Relaxed structures: AlBN2

In a sheet of AlBN2, one N atom in 16 (next to 2 B) was replaced by C or O. All runs used one cell of 32 atoms, in which the atoms and the in-plane lattice relaxed.

C substituting for N (next to 2 B) in a sheet of AlBN2, 1 in 16, spin-polarized, relaxed in PBE (Quantum ESPRESSO):
32
Lattice="5.5717 -9.6665 0 5.9119 9.8466 0 0 0 13" pbc="T T F"
C 5.764 -6.336 6.5
Al 2.812 -4.831 6.5
B 5.667 -4.696 6.5
N 6.935 -4.027 6.5
N 4.365 -3.87 6.5
Al 1.409 -2.408 6.5
B 4.284 -2.332 6.5
Al 7.151 -2.297 6.5
N 5.534 -1.632 6.5
N 2.985 -1.499 6.5
N 8.725 -1.419 6.5
Al 0.015 0.021 6.5
B 2.915 0.042 6.5
Al 5.757 0.099 6.5
B 8.627 0.128 6.5
N 4.148 0.773 6.5
N 9.863 0.831 6.5
N 1.625 0.884 6.5
N 7.322 1.001 6.5
B 1.563 2.424 6.5
Al 4.383 2.505 6.5
B 7.221 2.568 6.5
Al 10.03 2.562 6.5
N 2.777 3.186 6.5
N 8.449 3.285 6.5
N 5.932 3.428 6.5
Al 2.968 4.93 6.5
B 5.858 4.988 6.5
N 7.105 5.7 6.5
N 4.547 5.84 6.5
B 4.467 7.402 6.5
N 5.708 8.124 6.5

O substituting for N (next to 2 B) in a sheet of AlBN2, 1 in 16, spin-polarized, relaxed in PBE (Quantum ESPRESSO):
32
Lattice="5.5616 -9.649 0 5.882 9.8177 0 0 0 13" pbc="T T F"
Al 5.561 -9.64 6.5
Al 4.187 -7.228 6.5
O 5.745 -6.33 6.5
Al 2.788 -4.83 6.5
B 5.621 -4.631 6.5
N 6.894 -4.055 6.5
N 4.344 -3.885 6.5
Al 1.4 -2.407 6.5
B 4.268 -2.319 6.5
Al 7.131 -2.308 6.5
N 5.517 -1.639 6.5
N 2.974 -1.499 6.5
N 8.697 -1.414 6.5
B 2.913 0.031 6.5
Al 5.742 0.096 6.5
B 8.602 0.145 6.5
N 4.129 0.771 6.5
N 1.597 0.881 6.5
N 9.84 0.858 6.5
N 7.304 0.996 6.5
B 1.591 2.361 6.5
Al 4.358 2.503 6.5
B 7.218 2.547 6.5
N 2.727 3.174 6.5
N 8.455 3.26 6.5
N 5.916 3.41 6.5
Al 2.948 4.913 6.5
B 5.828 4.963 6.5
N 7.066 5.679 6.5
N 4.515 5.816 6.5
B 4.435 7.38 6.5
N 5.675 8.092 6.5
